Relaxed structures: CsGaS2

One point defect at a time was put into CsGaS2: Ga vacancy; Cs vacancy. The perfect cell has 32 atoms. Its lattice was held, and the atoms relaxed.

CsGaS2 (C2/c), relaxed in PBE (VASP):
{"group": "C2/c", "cell": {"a": 7.716, "b": 12.41, "c": 5.983, "beta": 112.78}, "sites": [["Cs", "4e", 0, 0.3561, 0.25], ["Ga", "4e", 0, 0.0038, 0.75], ["S", "8f", 0.1774, 0.0988, 0.0947]]}

A neutral Ga vacancy in CsGaS2 (C2/c), 32-atom cell, spin-polarized, relaxed in PBE (VASP):
{"group": "C2", "cell": {"a": 16.56, "b": 12.41, "c": 11.456, "beta": 116.17}, "sites": [["Cs", "2a", 0, 0.2906, 0], ["Cs", "2b", 0, 0.8034, 0.5], ["Cs", "4c", 0.1183, 0.0893, 0.3678], ["Cs", "4c", 0.1248, 0.5808, 0.8858], ["Cs", "4c", 0.2416, 0.2954, 0.7529], ["Ga", "2a", 0, 0.9317, 0], ["Ga", "4c", 0.0945, 0.4338, 0.3599], ["Ga", "4c", 0.1269, 0.9389, 0.8659], ["Ga", "4c", 0.2442, 0.44, 0.2663], ["S", "4c", 0.0024, 0.8406, 0.1784], ["S", "4c", 0.0212, 0.3204, 0.7303], ["S", "4c", 0.0687, 0.5282, 0.5234], ["S", "4c", 0.1156, 0.5424, 0.2079], ["S", "4c", 0.1261, 0.0374, 0.6919], ["S", "4c", 0.1303, 0.0297, 0.0457], ["S", "4c", 0.2383, 0.358, 0.4457], ["S", "4c", 0.2487, 0.3356, 0.1008]]}

A neutral Cs vacancy in CsGaS2 (C2/c), 32-atom cell, spin-polarized, relaxed in PBE (VASP):
{"group": "C2", "cell": {"a": 16.56, "b": 12.41, "c": 11.456, "beta": 116.17}, "sites": [["Cs", "2a", 0, 0.4568, 0], ["Cs", "4c", 0.1149, 0.684, 0.3888], ["Cs", "4c", 0.12, 0.1515, 0.8429], ["Cs", "4c", 0.238, 0.9577, 0.2479], ["Ga", "2a", 0, 0.8077, 0], ["Ga", "2b", 0, 0.3264, 0.5], ["Ga", "4c", 0.1212, 0.3189, 0.3679], ["Ga", "4c", 0.131, 0.8005, 0.885], ["Ga", "4c", 0.244, 0.3151, 0.239], ["S", "4c", 0.0027, 0.9026, 0.8297], ["S", "4c", 0.0063, 0.4207, 0.6774], ["S", "4c", 0.1144, 0.2174, 0.1948], ["S", "4c", 0.1279, 0.2262, 0.5458], ["S", "4c", 0.1296, 0.7069, 0.0584], ["S", "4c", 0.1343, 0.7037, 0.7156], ["S", "4c", 0.2406, 0.4027, 0.0591], ["S", "4c", 0.2476, 0.4187, 0.4083]]}
